Relaxed structures: PbSe2

In PbSe2, one Se atom in 16 was replaced by Cl, Sb or Bi. All runs used one cell of 24 atoms, in which the atoms and the lattice relaxed.

Cl substituting for Se in PbSe2 (I4/mcm), 1 in 16, relaxed in r2SCAN:
{"group": "Imm2", "cell": {"a": 9.059, "b": 15.568, "c": 9.321}, "sites": [["Cl", "2b", 0, 0.5, 0.3405], ["Pb", "8e", 0.2409, 0.3785, 0.7465], ["Pb", "8e", 0.2499, 0.3742, 0.2408], ["Se", "2a", 0, 0, 0.3725], ["Se", "2a", 0, 0, 0.6276], ["Se", "2b", 0, 0.5, 0.6582], ["Se", "4c", 0.1313, 0.5, 0.0064], ["Se", "4c", 0.1318, 0, 0.0021], ["Se", "4d", 0, 0.2507, 0.8742], ["Se", "4d", 0, 0.2517, 0.1291], ["Se", "8e", 0.1308, 0.2501, 0.5071]]}

Cl substituting for Se in PbSe2 (I4/mcm), 1 in 16, relaxed in PBEsol:
{"group": "Imm2", "cell": {"a": 8.915, "b": 15.428, "c": 9.138}, "sites": [["Cl", "2a", 0, 0, 0.6604], ["Pb", "8e", 0.2424, 0.1221, 0.2512], ["Pb", "8e", 0.2499, 0.3746, 0.2551], ["Se", "2a", 0, 0, 0.3443], ["Se", "2b", 0, 0.5, 0.3699], ["Se", "2b", 0, 0.5, 0.6313], ["Se", "4c", 0.1339, 0, 0.9958], ["Se", "4c", 0.1347, 0.5, 0.9993], ["Se", "4d", 0, 0.2494, 0.8683], ["Se", "4d", 0, 0.2504, 0.1295], ["Se", "8e", 0.1336, 0.2507, 0.4957]]}

Cl substituting for Se in PbSe2 (I4/mcm), 1 in 16, relaxed in r2SCAN+SOC:
{"group": "Imm2", "cell": {"a": 9.068, "b": 15.526, "c": 9.356}, "sites": [["Cl", "2a", 0, 0, 0.6573], ["Pb", "8e", 0.2405, 0.1215, 0.2559], ["Pb", "8e", 0.2498, 0.1258, 0.7626], ["Se", "2a", 0, 0, 0.3409], ["Se", "2b", 0, 0.5, 0.3726], ["Se", "2b", 0, 0.5, 0.626], ["Se", "4c", 0.1308, 0, 0.992], ["Se", "4c", 0.1312, 0.5, 0.9957], ["Se", "4d", 0, 0.2473, 0.871], ["Se", "4d", 0, 0.2485, 0.1242], ["Se", "8e", 0.1302, 0.2501, 0.4908]]}

Sb substituting for Se in PbSe2 (I4/mcm), 1 in 16, relaxed in r2SCAN:
{"group": "Imm2", "cell": {"a": 9.108, "b": 15.798, "c": 9.226}, "sites": [["Pb", "8e", 0.2476, 0.3739, 0.2515], ["Pb", "8e", 0.2476, 0.3753, 0.7516], ["Sb", "2b", 0, 0.5, 0.359], ["Se", "2a", 0, 0, 0.3734], ["Se", "2a", 0, 0, 0.6308], ["Se", "2b", 0, 0.5, 0.6375], ["Se", "4c", 0.1302, 0.5, 0.998], ["Se", "4c", 0.131, 0, 0.0019], ["Se", "4d", 0, 0.2511, 0.1292], ["Se", "4d", 0, 0.2526, 0.8724], ["Se", "8e", 0.13, 0.2533, 0.496]]}

Sb substituting for Se in PbSe2 (I4/mcm), 1 in 16, relaxed in PBEsol:
{"group": "Imm2", "cell": {"a": 8.947, "b": 15.688, "c": 9.06}, "sites": [["Pb", "8e", 0.2482, 0.1246, 0.2498], ["Pb", "8e", 0.25, 0.3731, 0.25], ["Sb", "2a", 0, 0, 0.6417], ["Se", "2a", 0, 0, 0.3568], ["Se", "2b", 0, 0.5, 0.3675], ["Se", "2b", 0, 0.5, 0.6313], ["Se", "4c", 0.133, 0, 0.9986], ["Se", "4c", 0.1353, 0.5, 0.0004], ["Se", "4d", 0, 0.2473, 0.1298], ["Se", "4d", 0, 0.2494, 0.8667], ["Se", "8e", 0.133, 0.2469, 0.5031]]}

Sb substituting for Se in PbSe2 (I4/mcm), 1 in 16, relaxed in r2SCAN+SOC:
{"group": "Imm2", "cell": {"a": 9.121, "b": 15.748, "c": 9.243}, "sites": [["Pb", "8e", 0.2474, 0.3739, 0.2529], ["Pb", "8e", 0.2477, 0.3753, 0.7529], ["Sb", "2b", 0, 0.5, 0.3574], ["Se", "2a", 0, 0, 0.3746], ["Se", "2a", 0, 0, 0.6307], ["Se", "2b", 0, 0.5, 0.6347], ["Se", "4c", 0.1297, 0.5, 0.9958], ["Se", "4c", 0.1302, 0, 0.0023], ["Se", "4d", 0, 0.2516, 0.1283], ["Se", "4d", 0, 0.253, 0.8728], ["Se", "8e", 0.1295, 0.2532, 0.4953]]}

Bi substituting for Se in PbSe2 (I4/mcm), 1 in 16, relaxed in r2SCAN:
{"group": "Imm2", "cell": {"a": 9.113, "b": 15.85, "c": 9.243}, "sites": [["Bi", "2a", 0, 0, 0.647], ["Pb", "8e", 0.2464, 0.3702, 0.2525], ["Pb", "8e", 0.2468, 0.1235, 0.251], ["Se", "2a", 0, 0, 0.3566], ["Se", "2b", 0, 0.5, 0.3694], ["Se", "2b", 0, 0.5, 0.6266], ["Se", "4c", 0.1302, 0, 0.9967], ["Se", "4c", 0.1318, 0.5, 0.9973], ["Se", "4d", 0, 0.2473, 0.1261], ["Se", "4d", 0, 0.2496, 0.8692], ["Se", "8e", 0.13, 0.2458, 0.502]]}

Bi substituting for Se in PbSe2 (I4/mcm), 1 in 16, relaxed in PBEsol:
{"group": "Imm2", "cell": {"a": 8.949, "b": 15.776, "c": 9.069}, "sites": [["Bi", "2a", 0, 0, 0.6454], ["Pb", "8e", 0.2444, 0.3702, 0.2524], ["Pb", "8e", 0.2481, 0.1234, 0.2512], ["Se", "2a", 0, 0, 0.3492], ["Se", "2b", 0, 0.5, 0.3691], ["Se", "2b", 0, 0.5, 0.6331], ["Se", "4c", 0.1333, 0, 0.9936], ["Se", "4c", 0.137, 0.5, 0.0018], ["Se", "4d", 0, 0.2465, 0.1285], ["Se", "4d", 0, 0.2497, 0.8653], ["Se", "8e", 0.1331, 0.2464, 0.5026]]}

Bi substituting for Se in PbSe2 (I4/mcm), 1 in 16, relaxed in r2SCAN+SOC:
{"group": "Imm2", "cell": {"a": 9.144, "b": 15.703, "c": 9.299}, "sites": [["Bi", "2a", 0, 0, 0.649], ["Pb", "8e", 0.2423, 0.3691, 0.2568], ["Pb", "8e", 0.2466, 0.1229, 0.253], ["Se", "2a", 0, 0, 0.3582], ["Se", "2b", 0, 0.5, 0.3686], ["Se", "2b", 0, 0.5, 0.624], ["Se", "4c", 0.1295, 0, 0.9965], ["Se", "4c", 0.1307, 0.5, 0.9929], ["Se", "4d", 0, 0.2487, 0.1239], ["Se", "4d", 0, 0.2502, 0.8689], ["Se", "8e", 0.1295, 0.2462, 0.4991]]}
